Relaxed structures: Ta5Ti3C8

One point defect at a time was put into Ta5Ti3C8: C vacancy (site 3 of 3); Ti vacancy (site 2 of 2); Ti-on-Ta antisite (site 2 of 4). The perfect cell has 32 atoms. Its lattice was held, and the atoms relaxed.

A neutral C vacancy (site 3 of 3) in Ta5Ti3C8 (C222), 32-atom cell, relaxed in r2SCAN:
31
Lattice="-6.2412 0 0 -3.1206 -4.4157 6.2476 3.1206 4.4157 6.2476" pbc="T T T"
C -4.668 -0.009 1.585
C -1.571 0.025 1.584
C -3.121 -2.203 3.124
Ti -3.121 -0.135 3.124
Ta 0 0.045 3.124
Ti -7.782 -2.212 4.689
Ta -4.695 -2.211 4.69
C -4.67 0.025 4.664
C -1.573 -0.009 4.663
Ta -1.488 2.214 4.737
Ti 1.501 2.215 4.736
Ta -3.12 0.05 6.231
C -3.119 2.213 6.236
C 0.001 2.208 6.217
Ta -3.121 4.366 6.236
Ta -6.242 -4.366 6.264
C -6.243 -2.203 6.259
C -3.121 -2.208 6.278
Ta -6.241 -0.049 6.26
Ti -4.621 -2.201 7.759
Ta -1.632 -2.202 7.758
C -4.676 -0.023 7.827
C -1.564 0.015 7.828
Ta -4.667 2.204 7.805
Ti -1.58 2.203 7.806
C -3.121 -2.19 9.371
Ti -3.121 -0.042 9.371
Ta 0 0.098 9.371
C -3.121 2.201 9.371
C -4.677 0.015 10.914
C -1.565 -0.023 10.915

A neutral C vacancy (site 3 of 3) in Ta5Ti3C8 (C222), 32-atom cell, relaxed in PBEsol:
31
Lattice="-6.2057 0 0 -3.1029 -4.3881 6.2129 3.1029 4.3881 6.2129" pbc="T T T"
C -4.64 -0.012 1.578
C -1.564 0.028 1.577
C -3.103 -2.187 3.106
Ti -3.103 -0.13 3.106
Ta 0 0.038 3.106
C -4.642 0.028 4.636
C -1.566 -0.012 4.635
Ti -7.74 -2.198 4.665
Ta -4.667 -2.197 4.665
Ta -1.487 2.199 4.707
Ti 1.492 2.2 4.711
Ta -6.206 -4.346 6.228
C -6.207 -2.189 6.223
C -3.101 -2.194 6.241
Ta -6.205 -0.041 6.225
Ta -3.103 0.043 6.197
C -3.101 2.199 6.203
C -0.002 2.194 6.185
Ta -3.103 4.347 6.201
Ti -4.595 -2.188 7.715
Ta -1.616 -2.189 7.719
C -4.647 -0.027 7.787
C -1.558 0.017 7.787
Ta -4.642 2.191 7.761
Ti -1.569 2.191 7.761
C -3.103 -2.174 9.319
Ti -3.103 -0.035 9.319
Ta 0 0.093 9.319
C -3.103 2.183 9.319
C -4.647 0.017 10.851
C -1.559 -0.027 10.852

A neutral Ti vacancy (site 2 of 2) in Ta5Ti3C8 (C222), 32-atom cell, relaxed in r2SCAN:
{"group": "I222", "cell": {"a": 6.241, "b": 8.831, "c": 12.495}, "sites": [["C", "4g", 0, 0.246, 0], ["C", "4h", 0, 0.2502, 0.5], ["C", "8k", 0.0004, 0.2499, 0.2496], ["C", "8k", 0.2447, 0.0014, 0.6287], ["C", "8k", 0.2476, 0.499, 0.6237], ["Ta", "2a", 0, 0, 0], ["Ta", "2c", 0, 0, 0.5], ["Ta", "4i", 0, 0, 0.244], ["Ta", "4j", 0, 0.5, 0.2479], ["Ta", "8k", 0.2474, 0.2573, 0.8783], ["Ti", "2b", 0, 0.5, 0.5], ["Ti", "8k", 0.2483, 0.2565, 0.1231]]}

A neutral Ti vacancy (site 2 of 2) in Ta5Ti3C8 (C222), 32-atom cell, relaxed in PBEsol:
{"group": "I222", "cell": {"a": 6.206, "b": 8.776, "c": 12.426}, "sites": [["C", "4g", 0, 0.2473, 0], ["C", "4h", 0, 0.251, 0.5], ["C", "8k", 0.0004, 0.2497, 0.2497], ["C", "8k", 0.2461, 0.0019, 0.6277], ["C", "8k", 0.2474, 0.4985, 0.6236], ["Ta", "2a", 0, 0, 0], ["Ta", "2c", 0, 0, 0.5], ["Ta", "4i", 0, 0, 0.2447], ["Ta", "4j", 0, 0.5, 0.2481], ["Ta", "8k", 0.2478, 0.2561, 0.8779], ["Ti", "2b", 0, 0.5, 0.5], ["Ti", "8k", 0.2486, 0.2554, 0.1233]]}

A neutral Ti-on-Ta antisite (site 2 of 4) in Ta5Ti3C8 (C222), 32-atom cell, relaxed in r2SCAN:
{"group": "I222", "cell": {"a": 6.241, "b": 8.831, "c": 12.495}, "sites": [["C", "4g", 0, 0.2515, 0], ["C", "4h", 0, 0.2498, 0.5], ["C", "8k", 0.0001, 0.2498, 0.75], ["C", "8k", 0.2487, 0.4981, 0.6243], ["C", "8k", 0.2497, 0.0019, 0.6239], ["Ta", "2a", 0, 0, 0], ["Ta", "4i", 0, 0, 0.2508], ["Ta", "4j", 0, 0.5, 0.251], ["Ta", "8k", 0.249, 0.2481, 0.3767], ["Ti", "2b", 0, 0.5, 0.5], ["Ti", "2c", 0, 0, 0.5], ["Ti", "2d", 0, 0.5, 0], ["Ti", "8k", 0.2491, 0.248, 0.6238]]}

A neutral Ti-on-Ta antisite (site 2 of 4) in Ta5Ti3C8 (C222), 32-atom cell, relaxed in PBEsol:
{"group": "I222", "cell": {"a": 6.206, "b": 8.776, "c": 12.426}, "sites": [["C", "4g", 0, 0.2518, 0], ["C", "4h", 0, 0.2499, 0.5], ["C", "8k", 0.0001, 0.2498, 0.75], ["C", "8k", 0.2483, 0.4977, 0.6242], ["C", "8k", 0.2497, 0.0023, 0.6234], ["Ta", "2a", 0, 0, 0], ["Ta", "4i", 0, 0, 0.2509], ["Ta", "4j", 0, 0.5, 0.2505], ["Ta", "8k", 0.2491, 0.2484, 0.3766], ["Ti", "2b", 0, 0.5, 0.5], ["Ti", "2c", 0, 0, 0.5], ["Ti", "2d", 0, 0.5, 0], ["Ti", "8k", 0.2492, 0.2483, 0.6239]]}
